Relaxed structures: PtPdSi2

Films of PtPdSi2 with (010) faces were cut to different thicknesses. Each has the bulk's composition, and bare surfaces. Indices refer to the conventional cell of the ordered crystal (P21/m). The in-plane lattice was held at the bulk's, and all atoms relaxed.

The (010) surface of PtPdSi2 (P21/m), 3.6 Å film, relaxed in r2SCAN (VASP):
8
Lattice="6.0248 -0.0022 0 -0.0157 5.5786 0 0 0 14.7752" pbc="T T F"
Si 3.009 1.356 6.112
Si -0.012 4.221 6.112
Pt 1.506 -0.001 7.391
Pt 4.519 -0.002 7.384
Pd 1.498 2.789 7.384
Pd 4.511 2.788 7.391
Si -0.004 1.358 8.663
Si 3.001 4.22 8.663

The (010) surface of PtPdSi2 (P21/m), 5.3 Å film, relaxed in r2SCAN (VASP):
12
Lattice="6.0248 -0.0022 0 -0.0157 5.5786 0 0 0 16.5504" pbc="T T F"
Si 2.66 0.969 6.575
Si 0.33 3.797 6.622
Pt 4.836 0.048 6.691
Pd 4.16 2.827 6.668
Si 5.567 1.741 8.275
Pd 1.819 2.773 8.275
Si 3.459 4.533 8.275
Pt 1.214 5.569 8.275
Pt 4.836 0.048 9.859
Pd 4.16 2.827 9.882
Si 0.33 3.797 9.929
Si 2.66 0.969 9.975

The (010) surface of PtPdSi2 (P21/m), 7.1 Å film, relaxed in r2SCAN (VASP):
16
Lattice="6.0248 -0.0022 0 -0.0157 5.5786 0 0 0 18.3256" pbc="T T F"
Si 2.63 0.956 6.514
Si 0.324 3.756 6.603
Pt 4.807 0.025 6.673
Pd 4.112 2.822 6.711
Si 5.562 1.714 8.206
Pt 1.196 5.564 8.201
Si 3.464 4.579 8.3
Pd 1.8 2.789 8.364
Si 2.546 0.997 10.026
Pd 4.209 2.787 9.962
Pt 4.813 0.012 10.125
Si 0.447 3.862 10.119
Pd 1.897 2.755 11.614
Si 5.685 1.82 11.723
Pt 1.202 5.551 11.653
Si 3.379 4.621 11.811
